Relaxed structures: Rb2As3

One point defect at a time was put into Rb2As3: Rb vacancy (8-fold site); O interstitial; Cu interstitial. The perfect cell has 30 atoms. Its lattice was held, and the atoms relaxed.

Rb2As3 (Fmmm), relaxed in r2SCAN:
{"group": "Fmmm", "cell": {"a": 9.213, "b": 10.147, "c": 15.317}, "sites": [["As", "8i", 0, 0, 0.3433], ["As", "16n", 0.2243, 0, 0.422], ["Rb", "8f", 0.25, 0.25, 0.25], ["Rb", "8h", 0, 0.2351, 0]]}

Rb2As3 (Fmmm), relaxed in PBEsol:
{"group": "Fmmm", "cell": {"a": 9.059, "b": 10.074, "c": 15.124}, "sites": [["As", "8i", 0, 0, 0.3412], ["As", "16n", 0.2286, 0, 0.4209], ["Rb", "8f", 0.25, 0.25, 0.25], ["Rb", "8h", 0, 0.2397, 0]]}

Rb2As3 (Fmmm), relaxed in r2SCAN+D4:
{"group": "Fmmm", "cell": {"a": 9.133, "b": 10.112, "c": 15.202}, "sites": [["As", "8i", 0, 0, 0.3422], ["As", "16n", 0.2261, 0, 0.4215], ["Rb", "8f", 0.25, 0.25, 0.25], ["Rb", "8h", 0, 0.2355, 0]]}

A neutral Rb vacancy (8-fold site) in Rb2As3 (Fmmm), 30-atom cell, relaxed in r2SCAN:
{"group": "F222", "cell": {"a": 10.147, "b": 15.317, "c": 27.638}, "sites": [["As", "8f", 0, 0.1572, 0.5], ["As", "16k", 0.0003, 0.0775, 0.4254], ["As", "16k", 0.0011, 0.077, 0.2403], ["As", "16k", 0.0043, 0.0773, 0.0912], ["As", "16k", 0.0103, 0.1565, 0.1661], ["Rb", "4c", 0.25, 0.25, 0.25], ["Rb", "8e", 0.2337, 0, 0], ["Rb", "8h", 0.25, 0.25, 0.083], ["Rb", "8h", 0.25, 0.25, 0.5908], ["Rb", "16k", 0.2334, 0.0087, 0.6678]]}

A neutral Rb vacancy (8-fold site) in Rb2As3 (Fmmm), 30-atom cell, relaxed in PBEsol:
{"group": "F222", "cell": {"a": 10.074, "b": 15.124, "c": 27.176}, "sites": [["As", "8f", 0, 0.1594, 0.5], ["As", "16k", 0.0003, 0.0786, 0.4241], ["As", "16k", 0.0005, 0.0781, 0.2419], ["As", "16k", 0.0044, 0.0785, 0.0899], ["As", "16k", 0.0087, 0.1586, 0.1662], ["Rb", "4c", 0.25, 0.25, 0.25], ["Rb", "8e", 0.2379, 0, 0], ["Rb", "8h", 0.25, 0.25, 0.0831], ["Rb", "8h", 0.25, 0.25, 0.5908], ["Rb", "16k", 0.238, 0.0077, 0.6677]]}

A neutral Rb vacancy (8-fold site) in Rb2As3 (Fmmm), 30-atom cell, relaxed in r2SCAN+D4:
{"group": "F222", "cell": {"a": 10.112, "b": 15.202, "c": 27.4}, "sites": [["As", "8f", 0, 0.1583, 0.5], ["As", "16k", 0.0003, 0.078, 0.4249], ["As", "16k", 0.0005, 0.0775, 0.2411], ["As", "16k", 0.004, 0.0778, 0.0908], ["As", "16k", 0.0097, 0.1576, 0.1663], ["Rb", "4c", 0.25, 0.25, 0.25], ["Rb", "8e", 0.234, 0, 0], ["Rb", "8h", 0.25, 0.25, 0.0831], ["Rb", "8h", 0.25, 0.25, 0.5908], ["Rb", "16k", 0.2338, 0.0085, 0.6678]]}

A neutral O interstitial in Rb2As3 (Fmmm), 30-atom cell, relaxed in r2SCAN:
31
Lattice="0 5.0733 -7.6585 0 5.0733 7.6585 13.8191 -5.0733 0" pbc="T T T"
Rb 2.387 2.533 -3.789
Rb 6.91 2.518 -3.762
Rb 11.428 2.546 -3.783
As 4.638 -0.007 -2.33
As 9.181 5.067 -2.33
As 0 5.156 -2.302
As 11.776 0.068 -1.165
As 2.043 5.142 -1.165
As 2.574 -0.067 -1.121
As 6.706 -0.064 -1.129
As 7.113 5.009 -1.129
As 11.245 5.007 -1.121
Rb 0 2.275 -0.092
Rb 9.192 -2.416 0.047
Rb 4.627 2.657 0.047
Rb 9.203 2.365 0.097
Rb 4.616 7.439 0.097
Rb 0 7.762 0.398
As 11.707 -0.168 1.224
As 2.112 4.906 1.224
As 2.58 0.026 1.261
As 6.707 0.014 1.258
As 7.112 5.088 1.258
As 11.239 5.099 1.261
As 4.644 -0.021 2.464
As 0 5.046 2.548
As 9.175 5.052 2.464
O 0 6.691 3.076
Rb 2.391 2.546 3.876
Rb 6.909 2.518 3.896
Rb 11.432 2.533 3.869

A neutral O interstitial in Rb2As3 (Fmmm), 30-atom cell, relaxed in PBEsol:
31
Lattice="0 5.0368 -7.5618 0 5.0368 7.5618 13.5879 -5.0368 0" pbc="T T T"
Rb 2.367 2.516 -3.739
Rb 6.802 2.5 -3.715
Rb 11.232 2.526 -3.732
As 4.568 0.002 -2.332
As 9.02 5.039 -2.332
As 0 5.124 -2.309
As 11.539 0.078 -1.165
As 2.049 5.114 -1.165
As 2.501 -0.078 -1.123
As 6.639 -0.074 -1.131
As 6.949 4.963 -1.131
As 11.087 4.959 -1.123
Rb 0 2.299 -0.114
Rb 9.036 -2.443 0.05
Rb 4.552 2.594 0.05
Rb 9.046 2.391 0.096
Rb 4.542 7.428 0.096
Rb 0 7.665 0.386
As 11.477 -0.183 1.224
As 2.11 4.854 1.224
As 2.503 0.036 1.261
As 6.638 0.023 1.259
As 6.95 5.06 1.259
As 11.085 5.073 1.261
As 4.571 -0.029 2.465
As 0 5.007 2.543
As 9.017 5.007 2.465
O 0 6.666 3.058
Rb 2.356 2.526 3.83
Rb 6.786 2.5 3.847
Rb 11.221 2.516 3.823

A neutral O interstitial in Rb2As3 (Fmmm), 30-atom cell, relaxed in r2SCAN+D4:
31
Lattice="0 5.0562 -7.6009 0 5.0562 7.6009 13.7002 -5.0562 0" pbc="T T T"
Rb 2.381 2.528 -3.754
Rb 11.332 2.533 -3.753
Rb 6.854 2.51 -3.738
As 4.597 -0.008 -2.331
As 9.103 5.048 -2.331
As 0 5.136 -2.298
As 11.659 0.064 -1.16
As 2.041 5.12 -1.16
As 2.534 -0.069 -1.123
As 6.663 -0.064 -1.133
As 7.037 4.992 -1.133
As 11.166 4.987 -1.123
Rb 0 2.273 -0.098
Rb 9.115 -2.409 0.042
Rb 4.585 2.647 0.042
Rb 9.126 2.36 0.093
Rb 4.574 7.417 0.093
Rb 0 7.73 0.397
As 11.59 -0.159 1.227
As 2.11 4.897 1.227
As 2.541 0.028 1.257
As 6.665 0.017 1.252
As 7.035 5.073 1.252
As 11.159 5.085 1.257
As 4.605 -0.02 2.457
As 0 5.022 2.548
As 9.095 5.036 2.457
O 0 6.662 3.082
Rb 2.368 2.533 3.848
Rb 11.319 2.528 3.847
Rb 6.846 2.51 3.862

A neutral Cu interstitial in Rb2As3 (Fmmm), 30-atom cell, relaxed in r2SCAN:
31
Lattice="0 5.0733 -7.6585 0 5.0733 7.6585 13.8191 -5.0733 0" pbc="T T T"
Rb 6.92 2.569 -4.029
Rb 11.533 2.377 -3.756
Rb 2.246 2.769 -3.743
As 0 5.16 -2.048
As 6.457 -0.011 -1.454
As 7.363 5.063 -1.454
As 11.584 5.014 -1.326
As 11.761 -0.008 -0.85
As 2.058 5.066 -0.85
Rb 9.271 -2.354 -0.107
Rb 9.284 2.419 -0.117
Rb 4.548 2.719 -0.107
Rb 4.535 7.492 -0.117
Rb 0 2.492 0.272
Rb 0 7.725 0.303
As 6.554 0.067 0.936
As 7.265 5.14 0.936
As 2.393 0.095 1.121
As 11.426 5.168 1.121
As 11.693 0.083 1.547
As 2.126 5.157 1.547
As 4.521 -0.017 2.211
As 9.298 5.057 2.211
As 0 5.029 2.789
Rb 6.899 2.569 3.63
Rb 2.286 2.377 3.902
Rb 11.574 2.769 3.916
As 9.465 0.096 5.039
As 4.354 5.169 5.039
Cu 0 5.128 5.228
As 2.235 5.014 6.333

A neutral Cu interstitial in Rb2As3 (Fmmm), 30-atom cell, relaxed in PBEsol:
31
Lattice="0 5.0368 -7.5618 0 5.0368 7.5618 13.5879 -5.0368 0" pbc="T T T"
Rb 6.814 2.552 -3.992
Rb 11.337 2.348 -3.704
Rb 2.203 2.763 -3.685
As 0 5.135 -2.027
As 6.375 -0.022 -1.477
As 7.212 5.015 -1.477
As 11.411 4.935 -1.316
As 11.523 -0.012 -0.832
As 2.065 5.025 -0.832
Rb 9.116 -2.377 -0.116
Rb 9.127 2.442 -0.12
Rb 4.472 2.66 -0.116
Rb 4.461 7.479 -0.12
Rb 0 2.509 0.272
Rb 0 7.636 0.314
As 6.489 0.082 0.916
As 7.099 5.119 0.916
As 2.33 0.114 1.123
As 11.258 5.151 1.123
As 11.454 0.097 1.568
As 2.134 5.133 1.568
As 4.463 -0.031 2.208
As 9.125 5.006 2.208
As 0 4.962 2.784
Rb 6.774 2.552 3.57
Rb 2.251 2.348 3.858
Rb 11.385 2.763 3.877
As 9.322 0.111 4.927
As 4.266 5.148 4.927
Cu 0 5.117 5.177
As 2.177 4.935 6.246

A neutral Cu interstitial in Rb2As3 (Fmmm), 30-atom cell, relaxed in r2SCAN+D4:
31
Lattice="0 5.0562 -7.6009 0 5.0562 7.6009 13.7002 -5.0562 0" pbc="T T T"
Rb 6.864 2.561 -3.994
Rb 11.426 2.368 -3.728
Rb 2.232 2.759 -3.715
As 0 5.14 -2.057
As 6.435 -0.008 -1.444
As 7.266 5.048 -1.444
As 11.643 -0.004 -0.863
As 2.057 5.052 -0.863
Rb 9.182 -2.348 -0.106
Rb 9.193 2.414 -0.116
Rb 4.518 2.708 -0.106
Rb 4.507 7.47 -0.116
Rb 0 2.486 0.266
Rb 0 7.695 0.299
As 6.525 0.068 0.945
As 7.175 5.124 0.945
As 2.369 0.09 1.125
As 11.331 5.146 1.125
As 11.572 0.083 1.531
As 2.128 5.139 1.531
As 4.493 -0.016 2.218
As 9.208 5.041 2.218
As 0 5.006 2.764
Rb 6.836 2.561 3.607
Rb 2.275 2.368 3.873
Rb 11.469 2.759 3.886
As 9.363 0.093 4.987
As 4.337 5.149 4.987
Cu 0 5.11 5.189
As 11.479 -0.055 6.283
As 2.222 5.001 6.283
